Relaxed structures: Ba2MnTeO6

In Ba2MnTeO6, every Te atom was replaced by S, Se or Mo. Each began in the structure of Ba2MnTeO6, and the atoms and the lattice relaxed within its symmetry.

Ba2MnTeO6 (P4/mmm), spin-polarized, relaxed in PBEsol:
{"group": "P4/mmm", "cell": {"a": 4.095, "c": 8.07}, "sites": [["Ba", "2h", 0.5, 0.5, 0.2256], ["Mn", "1a", 0, 0, 0], ["O", "2e", 0, 0.5, 0.5], ["O", "2f", 0, 0.5, 0], ["O", "2g", 0, 0, 0.2426], ["Te", "1b", 0, 0, 0.5]]}

Ba2MnTeO6 (P4/mmm), spin-polarized, relaxed in r2SCAN+rVV10:
{"group": "P4/mmm", "cell": {"a": 4.056, "c": 8.335}, "sites": [["Ba", "2h", 0.5, 0.5, 0.2247], ["Mn", "1a", 0, 0, 0], ["O", "2e", 0, 0.5, 0.5], ["O", "2f", 0, 0.5, 0], ["O", "2g", 0, 0, 0.2612], ["Te", "1b", 0, 0, 0.5]]}

Ba2MnTeO6 (P4/mmm), spin-polarized, relaxed in HSE06:
{"group": "P4/mmm", "cell": {"a": 4.033, "c": 8.577}, "sites": [["Ba", "2h", 0.5, 0.5, 0.2215], ["Mn", "1a", 0, 0, 0], ["O", "2e", 0, 0.5, 0.5], ["O", "2f", 0, 0.5, 0], ["O", "2g", 0, 0, 0.2722], ["Te", "1b", 0, 0, 0.5]]}

Ba2MnSO6 (P4/mmm), spin-polarized, not the ground state, unstable to distortion according to a learned potential, relaxed in PBEsol:
{"group": "P4/mmm", "cell": {"a": 3.924, "c": 7.786}, "sites": [["Ba", "2h", 0.5, 0.5, 0.2495], ["Mn", "1a", 0, 0, 0], ["O", "2e", 0, 0.5, 0.5], ["O", "2f", 0, 0.5, 0], ["O", "2g", 0, 0, 0.2768], ["S", "1b", 0, 0, 0.5]]}

Ba2MnSO6 (P4/mmm), spin-polarized, not the ground state, unstable to distortion according to a learned potential, relaxed in r2SCAN+rVV10:
{"group": "P4/mmm", "cell": {"a": 3.935, "c": 7.952}, "sites": [["Ba", "2h", 0.5, 0.5, 0.2502], ["Mn", "1a", 0, 0, 0], ["O", "2e", 0, 0.5, 0.5], ["O", "2f", 0, 0.5, 0], ["O", "2g", 0, 0, 0.29], ["S", "1b", 0, 0, 0.5]]}

Ba2MnSO6 (P4/mmm), spin-polarized, not the ground state, unstable to distortion according to a learned potential, relaxed in HSE06:
{"group": "P4/mmm", "cell": {"a": 3.903, "c": 8.167}, "sites": [["Ba", "2h", 0.5, 0.5, 0.2512], ["Mn", "1a", 0, 0, 0], ["O", "2e", 0, 0.5, 0.5], ["O", "2f", 0, 0.5, 0], ["O", "2g", 0, 0, 0.3002], ["S", "1b", 0, 0, 0.5]]}

Ba2MnSeO6 (P4/mmm), spin-polarized, not the ground state, unstable to distortion according to a learned potential, relaxed in PBEsol:
{"group": "P4/mmm", "cell": {"a": 3.982, "c": 7.885}, "sites": [["Ba", "2h", 0.5, 0.5, 0.2404], ["Mn", "1a", 0, 0, 0], ["O", "2e", 0, 0.5, 0.5], ["O", "2f", 0, 0.5, 0], ["O", "2g", 0, 0, 0.2457], ["Se", "1b", 0, 0, 0.5]]}

Ba2MnSeO6 (P4/mmm), spin-polarized, not the ground state, unstable to distortion according to a learned potential, relaxed in r2SCAN+rVV10:
{"group": "P4/mmm", "cell": {"a": 3.997, "c": 7.907}, "sites": [["Ba", "2h", 0.5, 0.5, 0.2414], ["Mn", "1a", 0, 0, 0], ["O", "2e", 0, 0.5, 0.5], ["O", "2f", 0, 0.5, 0], ["O", "2g", 0, 0, 0.2493], ["Se", "1b", 0, 0, 0.5]]}

Ba2MnSeO6 (P4/mmm), spin-polarized, not the ground state, unstable to distortion according to a learned potential, relaxed in HSE06:
{"group": "P4/mmm", "cell": {"a": 3.938, "c": 8.285}, "sites": [["Ba", "2h", 0.5, 0.5, 0.2409], ["Mn", "1a", 0, 0, 0], ["O", "2e", 0, 0.5, 0.5], ["O", "2f", 0, 0.5, 0], ["O", "2g", 0, 0, 0.2767], ["Se", "1b", 0, 0, 0.5]]}

Ba2MnMoO6 (P4/mmm), spin-polarized, relaxed in r2SCAN:
{"group": "P4/mmm", "cell": {"a": 3.982, "c": 8.404}, "sites": [["Ba", "2h", 0.5, 0.5, 0.2314], ["Mn", "1a", 0, 0, 0], ["Mo", "1b", 0, 0, 0.5], ["O", "2e", 0, 0.5, 0.5], ["O", "2f", 0, 0.5, 0], ["O", "2g", 0, 0, 0.2753]]}

Ba2MnMoO6 (P4/mmm), spin-polarized, relaxed in PBEsol (doubtful):
{"group": "P4/mmm", "cell": {"a": 3.983, "c": 7.881}, "sites": [["Ba", "2h", 0.5, 0.5, 0.2332], ["Mn", "1a", 0, 0, 0], ["Mo", "1b", 0, 0, 0.5], ["O", "2e", 0, 0.5, 0.5], ["O", "2f", 0, 0.5, 0], ["O", "2g", 0, 0, 0.2535]]}

Ba2MnMoO6 (P4/mmm), spin-polarized, relaxed in r2SCAN+rVV10:
{"group": "P4/mmm", "cell": {"a": 3.971, "c": 8.343}, "sites": [["Ba", "2h", 0.5, 0.5, 0.2319], ["Mn", "1a", 0, 0, 0], ["Mo", "1b", 0, 0, 0.5], ["O", "2e", 0, 0.5, 0.5], ["O", "2f", 0, 0.5, 0], ["O", "2g", 0, 0, 0.2736]]}

Ba2MnMoO6 (P4/mmm), spin-polarized, relaxed in HSE06:
{"group": "P4/mmm", "cell": {"a": 3.975, "c": 8.451}, "sites": [["Ba", "2h", 0.5, 0.5, 0.2294], ["Mn", "1a", 0, 0, 0], ["Mo", "1b", 0, 0, 0.5], ["O", "2e", 0, 0.5, 0.5], ["O", "2f", 0, 0.5, 0], ["O", "2g", 0, 0, 0.2806]]}

Ba2MnSeO6 (P4/mmm), held on the lattice of Ba2MnTeO6, spin-polarized, relaxed in r2SCAN:
{"group": "P4/mmm", "cell": {"a": 4.063, "c": 8.407}, "sites": [["Ba", "2h", 0.5, 0.5, 0.2427], ["Mn", "1a", 0, 0, 0], ["O", "2e", 0, 0.5, 0.5], ["O", "2f", 0, 0.5, 0], ["O", "2g", 0, 0, 0.2718], ["Se", "1b", 0, 0, 0.5]]}

Ba2MnSeO6 (P4/mmm), held on the lattice of Ba2MnTeO6, spin-polarized, relaxed in PBEsol:
{"group": "P4/mmm", "cell": {"a": 4.095, "c": 8.07}, "sites": [["Ba", "2h", 0.5, 0.5, 0.2396], ["Mn", "1a", 0, 0, 0], ["O", "2e", 0, 0.5, 0.5], ["O", "2f", 0, 0.5, 0], ["O", "2g", 0, 0, 0.2448], ["Se", "1b", 0, 0, 0.5]]}

Ba2MnSeO6 (P4/mmm), held on the lattice of Ba2MnTeO6, spin-polarized, relaxed in r2SCAN+rVV10:
{"group": "P4/mmm", "cell": {"a": 4.056, "c": 8.335}, "sites": [["Ba", "2h", 0.5, 0.5, 0.2423], ["Mn", "1a", 0, 0, 0], ["O", "2e", 0, 0.5, 0.5], ["O", "2f", 0, 0.5, 0], ["O", "2g", 0, 0, 0.2682], ["Se", "1b", 0, 0, 0.5]]}

Ba2MnSeO6 (P4/mmm), held on the lattice of Ba2MnTeO6, spin-polarized, relaxed in HSE06:
{"group": "P4/mmm", "cell": {"a": 4.033, "c": 8.577}, "sites": [["Ba", "2h", 0.5, 0.5, 0.2428], ["Mn", "1a", 0, 0, 0], ["O", "2e", 0, 0.5, 0.5], ["O", "2f", 0, 0.5, 0], ["O", "2g", 0, 0, 0.2848], ["Se", "1b", 0, 0, 0.5]]}
